Trigonal TaNbP2 from first principles

The starting structure is that of NbN (Fm-3m), with half of the Nb replaced by Ta and N replaced by P in one ordered arrangement.

Method
We optimised the atoms and lattice with plane-wave PBEsol in VASP, keeping the symmetry. For comparison we relaxed it with the machine-learned potential PET-OMat-S and r2SCAN (VASP).

Computing times, on virtual CPUs of a shared server
Method | k-points | One run
PBEsol (VASP) | 11×11×11 | 69 s on 1 CPU
r2SCAN (VASP) | 11×11×11 | 3.6 min on 1 CPU
PET-OMat-S | n/a | under 1 s on 1 CPU
One run is the wall time to compute the 4-atom cell from scratch, at fixed geometry with those k-points, plus any analysis of its bands, orbitals and charges, which differs between methods.

A machine-learned potential finds that this structure, once disturbed, distorts and gains at least 224 meV per atom. The density of states is a broadened average over interpolated bands, and can be 20% or more from the value at the Fermi level itself. The formation energy's elemental references include orthorhombic P. The Fermi velocity is from interpolated bands, which at times puts it 10 to 20% too low.

Structure
The crystal is trigonal (R-3m). Its primitive cell in fractional coordinates:
a, b, c = 3.541, 3.541, 6.171 Å; α, β, γ = 106.68°, 106.68°, 60°
P 0.2493 0.2493 0.748
P 0.7507 0.7507 0.252
Nb 0 0 0
Ta 0.5 0.5 0.5

Properties
Formation energy (eV/atom): PBEsol gives −0.588, PET-OMat-S gives −0.508
Volume per atom (Å³): PBEsol gives 15.81, PET-OMat-S gives 16.33, r2SCAN gives 16.15
Bulk modulus (GPa): PET-OMat-S gives 177
Density of states at E_F (states/eV per atom): PBEsol gives 0.71, r2SCAN gives 0.71
Mean Fermi velocity (10⁵ m/s): PBEsol gives 6.0, r2SCAN gives 6.2

It has no band gap in PBEsol, and the states at the Fermi level are mainly Nb d and Ta d.

Stability
At 0 K, PET-OMat-S finds it unstable, with imaginary vibration at the zone centre (down to 106i cm⁻¹).